Relaxed structures: Ca2Rh3P

In Ca2Rh3P, one Rh atom in 12 was replaced by Ni or Pd. All runs used one cell of 24 atoms, in which the atoms and the lattice relaxed.

Ca2Rh3P (R-3m), relaxed in r2SCAN+rVV10:
{"group": "R-3m", "cell": {"a": 5.466, "c": 11.49}, "sites": [["Ca", "6c", 0, 0, 0.3727], ["P", "3a", 0, 0, 0], ["Rh", "9d", 0, 0.5, 0.5]]}

Ca2Rh3P (R-3m), relaxed in HSE06:
{"group": "R-3m", "cell": {"a": 5.505, "c": 11.398}, "sites": [["Ca", "6c", 0, 0, 0.3717], ["P", "3a", 0, 0, 0], ["Rh", "9d", 0, 0.5, 0.5]]}

Ca2Rh3P (R-3m), relaxed in HSE03:
{"group": "R-3m", "cell": {"a": 5.506, "c": 11.418}, "sites": [["Ca", "6c", 0, 0, 0.3718], ["P", "3a", 0, 0, 0], ["Rh", "9d", 0, 0.5, 0.5]]}

Ni substituting for Rh in Ca2Rh3P (R-3m), 1 in 12, relaxed in r2SCAN:
{"group": "C2/m", "cell": {"a": 9.911, "b": 10.99, "c": 7.358, "beta": 97.46}, "sites": [["Ca", "4i", 0.1226, 0, 0.3742], ["Ca", "4i", 0.1231, 0.5, 0.3711], ["Ca", "8j", 0.1275, 0.251, 0.1281], ["Ni", "2a", 0, 0, 0], ["P", "4h", 0, 0.2511, 0.5], ["P", "4i", 0.2461, 0, 0.0013], ["Rh", "2b", 0, 0.5, 0], ["Rh", "4f", 0.25, 0.25, 0.5], ["Rh", "8j", 0.1219, 0.1245, 0.7568], ["Rh", "8j", 0.1253, 0.3753, 0.7498]]}

Ni substituting for Rh in Ca2Rh3P (R-3m), 1 in 12, relaxed in PBEsol:
{"group": "C2/m", "cell": {"a": 9.849, "b": 10.914, "c": 7.303, "beta": 97.64}, "sites": [["Ca", "4i", 0.123, 0, 0.3746], ["Ca", "4i", 0.1236, 0.5, 0.3722], ["Ca", "8j", 0.1268, 0.2507, 0.1272], ["Ni", "2a", 0, 0, 0], ["P", "4h", 0, 0.2509, 0.5], ["P", "4i", 0.247, 0, 0.0011], ["Rh", "2b", 0, 0.5, 0], ["Rh", "4f", 0.25, 0.25, 0.5], ["Rh", "8j", 0.1224, 0.1244, 0.7562], ["Rh", "8j", 0.1254, 0.3753, 0.75]]}

Ni substituting for Rh in Ca2Rh3P (R-3m), 1 in 12, relaxed in r2SCAN+rVV10:
{"group": "C2/m", "cell": {"a": 9.876, "b": 10.948, "c": 7.332, "beta": 97.42}, "sites": [["Ca", "4i", 0.1229, 0, 0.3745], ["Ca", "4i", 0.1234, 0.5, 0.3713], ["Ca", "8j", 0.1273, 0.251, 0.1277], ["Ni", "2a", 0, 0, 0], ["P", "4h", 0, 0.251, 0.5], ["P", "4i", 0.246, 0, 0.0016], ["Rh", "2b", 0, 0.5, 0], ["Rh", "4f", 0.25, 0.25, 0.5], ["Rh", "8j", 0.1218, 0.1246, 0.7567], ["Rh", "8j", 0.1253, 0.3753, 0.7497]]}

Ni substituting for Rh in Ca2Rh3P (R-3m), 1 in 12, relaxed in HSE06:
{"group": "C2/m", "cell": {"a": 9.865, "b": 11.031, "c": 7.354, "beta": 98.32}, "sites": [["Ca", "4i", 0.1217, 0, 0.3733], ["Ca", "4i", 0.1219, 0.5, 0.3711], ["Ca", "8j", 0.1279, 0.2514, 0.1289], ["Ni", "2a", 0, 0, 0], ["P", "4h", 0, 0.2513, 0.5], ["P", "4i", 0.2473, 0, 0], ["Rh", "2b", 0, 0.5, 0], ["Rh", "4f", 0.25, 0.25, 0.5], ["Rh", "8j", 0.1225, 0.1247, 0.7564], ["Rh", "8j", 0.126, 0.3754, 0.7504]]}

Ni substituting for Rh in Ca2Rh3P (R-3m), 1 in 12, relaxed in HSE03:
{"group": "C2/m", "cell": {"a": 9.876, "b": 11.033, "c": 7.358, "beta": 98.25}, "sites": [["Ca", "4i", 0.1217, 0, 0.3733], ["Ca", "4i", 0.122, 0.5, 0.3712], ["Ca", "8j", 0.1279, 0.2513, 0.1289], ["Ni", "2a", 0, 0, 0], ["P", "4h", 0, 0.2513, 0.5], ["P", "4i", 0.2473, 0, 0.0001], ["Rh", "2b", 0, 0.5, 0], ["Rh", "4f", 0.25, 0.25, 0.5], ["Rh", "8j", 0.1225, 0.1247, 0.7564], ["Rh", "8j", 0.126, 0.3754, 0.7503]]}

Pd substituting for Rh in Ca2Rh3P (R-3m), 1 in 12, relaxed in r2SCAN:
{"group": "C2/m", "cell": {"a": 10.063, "b": 10.987, "c": 7.37, "beta": 98.44}, "sites": [["Ca", "4i", 0.1202, 0.5, 0.3746], ["Ca", "4i", 0.1219, 0, 0.3767], ["Ca", "8j", 0.1276, 0.251, 0.1279], ["P", "4h", 0, 0.2511, 0.5], ["P", "4i", 0.2438, 0.5, 0.0056], ["Pd", "2a", 0, 0, 0], ["Rh", "2b", 0, 0.5, 0], ["Rh", "4f", 0.25, 0.25, 0.5], ["Rh", "8j", 0.1263, 0.3752, 0.7508], ["Rh", "8j", 0.1275, 0.1245, 0.7501]]}

Pd substituting for Rh in Ca2Rh3P (R-3m), 1 in 12, relaxed in PBEsol:
{"group": "C2/m", "cell": {"a": 9.978, "b": 10.916, "c": 7.322, "beta": 98.51}, "sites": [["Ca", "4i", 0.121, 0.5, 0.3751], ["Ca", "4i", 0.1226, 0, 0.3771], ["Ca", "8j", 0.1269, 0.2509, 0.1272], ["P", "4h", 0, 0.251, 0.5], ["P", "4i", 0.2444, 0.5, 0.0051], ["Pd", "2a", 0, 0, 0], ["Rh", "2b", 0, 0.5, 0], ["Rh", "4f", 0.25, 0.25, 0.5], ["Rh", "8j", 0.1262, 0.3752, 0.7508], ["Rh", "8j", 0.1273, 0.1246, 0.75]]}

Pd substituting for Rh in Ca2Rh3P (R-3m), 1 in 12, relaxed in r2SCAN+rVV10:
{"group": "C2/m", "cell": {"a": 10.022, "b": 10.945, "c": 7.345, "beta": 98.38}, "sites": [["Ca", "4i", 0.1206, 0.5, 0.3748], ["Ca", "4i", 0.1222, 0, 0.3768], ["Ca", "8j", 0.1273, 0.251, 0.1276], ["P", "4h", 0, 0.2511, 0.5], ["P", "4i", 0.2441, 0.5, 0.0054], ["Pd", "2a", 0, 0, 0], ["Rh", "2b", 0, 0.5, 0], ["Rh", "4f", 0.25, 0.25, 0.5], ["Rh", "8j", 0.1263, 0.3752, 0.7508], ["Rh", "8j", 0.1273, 0.1246, 0.7501]]}

Pd substituting for Rh in Ca2Rh3P (R-3m), 1 in 12, relaxed in HSE06:
{"group": "C2/m", "cell": {"a": 10.009, "b": 11.024, "c": 7.371, "beta": 99.18}, "sites": [["Ca", "4i", 0.1192, 0.5, 0.3742], ["Ca", "4i", 0.1213, 0, 0.3768], ["Ca", "8j", 0.1283, 0.2514, 0.1288], ["P", "4h", 0, 0.2513, 0.5], ["P", "4i", 0.2439, 0.5, 0.0057], ["Pd", "2a", 0, 0, 0], ["Rh", "2b", 0, 0.5, 0], ["Rh", "4f", 0.25, 0.25, 0.5], ["Rh", "8j", 0.1267, 0.3752, 0.7512], ["Rh", "8j", 0.1274, 0.1245, 0.7499]]}

Pd substituting for Rh in Ca2Rh3P (R-3m), 1 in 12, relaxed in HSE03:
{"group": "C2/m", "cell": {"a": 10.021, "b": 11.026, "c": 7.374, "beta": 99.12}, "sites": [["Ca", "4i", 0.1194, 0.5, 0.3742], ["Ca", "4i", 0.1213, 0, 0.3768], ["Ca", "8j", 0.1282, 0.2514, 0.1287], ["P", "4h", 0, 0.2513, 0.5], ["P", "4i", 0.2438, 0.5, 0.0057], ["Pd", "2a", 0, 0, 0], ["Rh", "2b", 0, 0.5, 0], ["Rh", "4f", 0.25, 0.25, 0.5], ["Rh", "8j", 0.1266, 0.3752, 0.7512], ["Rh", "8j", 0.1274, 0.1245, 0.75]]}
